Relaxed structures: Pt3TeS4Se

Sheets with different numbers of (0001) layers were taken from layered Pt3TeS4Se, stacked as in the bulk. Indices refer to the conventional cell of the ordered crystal (R3). Each sheet stands free in vacuum, and its atoms and in-plane lattice relaxed.

Pt3TeS4Se (R3), relaxed in rVV10 (our DFT code):
{"group": "R3", "cell": {"a": 6.474, "c": 15.47}, "sites": [["Pt", "9b", 0.0041, 0.3419, 0.6695], ["S", "3a", 0, 0, 0.9262], ["S", "9b", 0.0116, 0.6698, 0.4151], ["Se", "3a", 0, 0, 0.2484], ["Te", "3a", 0, 0, 0.5718]]}

Pt3TeS4Se (R3), relaxed in r2SCAN+rVV10 (our DFT code):
{"group": "R3", "cell": {"a": 6.338, "c": 15.647}, "sites": [["Pt", "9b", 0.0084, 0.3373, 0.664], ["S", "3a", 0, 0, 0.0719], ["S", "9b", 0.0027, 0.6781, 0.2538], ["Se", "3a", 0, 0, 0.749], ["Te", "3a", 0, 0, 0.4258]]}

A sheet of Pt3TeS4Se (R3), 1 layer, relaxed in HSE06+D3 (VASP):
9
Lattice="6.245 0 0 -3.1225 5.4084 0 0 0 15.7314" pbc="T T F"
S 2.122 0.031 6.511
S 5.157 1.823 6.511
S 2.088 3.555 6.511
Pt 1.004 1.78 7.72
Pt -2.083 3.649 7.72
Pt 1.079 5.388 7.72
S 0 0 8.897
Se 0 3.606 9.053
Te 3.123 1.803 9.236

A sheet of Pt3TeS4Se (R3), 1 layer, relaxed in rVV10 (our DFT code):
9
Lattice="6.3819 0 0 -3.191 5.5269 0 0 0 15.7314" pbc="T T F"
S 2.17 0.029 6.473
S 5.272 1.865 6.473
S 2.131 3.634 6.473
Pt 1.028 1.819 7.718
Pt -2.13 3.728 7.718
Pt 1.102 5.508 7.718
S 0 0 8.926
Se 0 3.685 9.091
Te 3.191 1.842 9.287

A sheet of Pt3TeS4Se (R3), 1 layer, relaxed in r2SCAN+D3(BJ) (our DFT code):
9
Lattice="6.2692 0 0 -3.1346 5.4293 0 0 0 15.7314" pbc="T T F"
S 2.129 0.029 6.495
S 5.179 1.829 6.495
S 2.095 3.57 6.495
Pt 1.009 1.787 7.721
Pt -2.091 3.662 7.721
Pt 1.082 5.41 7.721
S 0 0 8.909
Se 0 3.62 9.064
Te 3.135 1.81 9.256

A sheet of Pt3TeS4Se (R3), 1 layer, relaxed in r2SCAN+rVV10 (our DFT code):
9
Lattice="6.2651 0 0 -3.1325 5.4257 0 0 0 15.7314" pbc="T T F"
S 2.128 0.029 6.494
S 5.176 1.828 6.494
S 2.094 3.568 6.494
Pt 1.008 1.786 7.721
Pt -2.09 3.659 7.721
Pt 1.082 5.406 7.721
S 0 0 8.911
Se 0 3.617 9.065
Te 3.133 1.809 9.255

A sheet of Pt3TeS4Se (R3), 2 layers, relaxed in HSE06+D3 (VASP):
18
Lattice="6.2695 0 0 -3.1348 5.4296 0 0 0 20.8887" pbc="T T F"
S 2.134 0.035 6.432
S 5.172 1.83 6.432
S 2.099 3.564 6.432
Pt 1.006 1.786 7.637
Pt -2.091 3.665 7.637
Pt 1.085 5.408 7.637
S 0 0 8.796
Se 0 3.62 8.953
Te 3.135 1.81 9.118
S 2.037 0.015 11.771
S 5.238 1.757 11.771
S 2.129 3.658 11.771
Pt 1.046 1.855 12.962
Pt -2.052 3.597 12.962
Pt 1.006 5.408 12.962
S 0 3.62 14.136
Se 3.135 1.81 14.302
Te 0 0 14.464

A sheet of Pt3TeS4Se (R3), 2 layers, relaxed in rVV10 (our DFT code):
18
Lattice="6.4211 0 0 -3.2105 5.5608 0 0 0 20.8887" pbc="T T F"
S 2.188 0.035 6.419
S 5.296 1.878 6.419
S 2.147 3.648 6.419
Pt 1.031 1.829 7.662
Pt -2.142 3.753 7.662
Pt 1.111 5.539 7.662
S 0 0 8.851
Se 0 3.707 9.017
Te 3.211 1.854 9.187
S 2.089 0.015 11.706
S 5.364 1.802 11.706
S 2.179 3.744 11.706
Pt 1.071 1.899 12.935
Pt -2.101 3.683 12.935
Pt 1.03 5.539 12.935
S 0 3.707 14.141
Se 3.211 1.854 14.322
Te 0 0 14.487

A sheet of Pt3TeS4Se (R3), 2 layers, relaxed in r2SCAN+D3(BJ) (our DFT code):
18
Lattice="6.2963 0 0 -3.1482 5.4528 0 0 0 20.8887" pbc="T T F"
S 2.142 0.035 6.417
S 5.195 1.838 6.417
S 2.107 3.58 6.417
Pt 1.011 1.794 7.641
Pt -2.1 3.68 7.641
Pt 1.089 5.431 7.641
S 0 0 8.812
Se 0 3.635 8.967
Te 3.148 1.818 9.138
S 2.047 0.013 11.753
S 5.262 1.766 11.753
S 2.136 3.674 11.753
Pt 1.051 1.862 12.961
Pt -2.061 3.612 12.961
Pt 1.01 5.432 12.961
S 0 3.635 14.148
Se 3.148 1.818 14.315
Te 0 0 14.482

A sheet of Pt3TeS4Se (R3), 2 layers, relaxed in r2SCAN+rVV10 (our DFT code):
18
Lattice="6.2944 0 0 -3.1472 5.4511 0 0 0 20.8887" pbc="T T F"
S 2.142 0.035 6.4
S 5.194 1.837 6.4
S 2.106 3.579 6.4
Pt 1.011 1.794 7.626
Pt -2.099 3.679 7.626
Pt 1.088 5.43 7.626
S 0 0 8.799
Se 0 3.634 8.954
Te 3.147 1.817 9.126
S 2.046 0.013 11.765
S 5.26 1.765 11.765
S 2.136 3.673 11.765
Pt 1.051 1.861 12.976
Pt -2.06 3.611 12.976
Pt 1.01 5.43 12.976
S 0 3.634 14.165
Se 3.147 1.817 14.331
Te 0 0 14.497
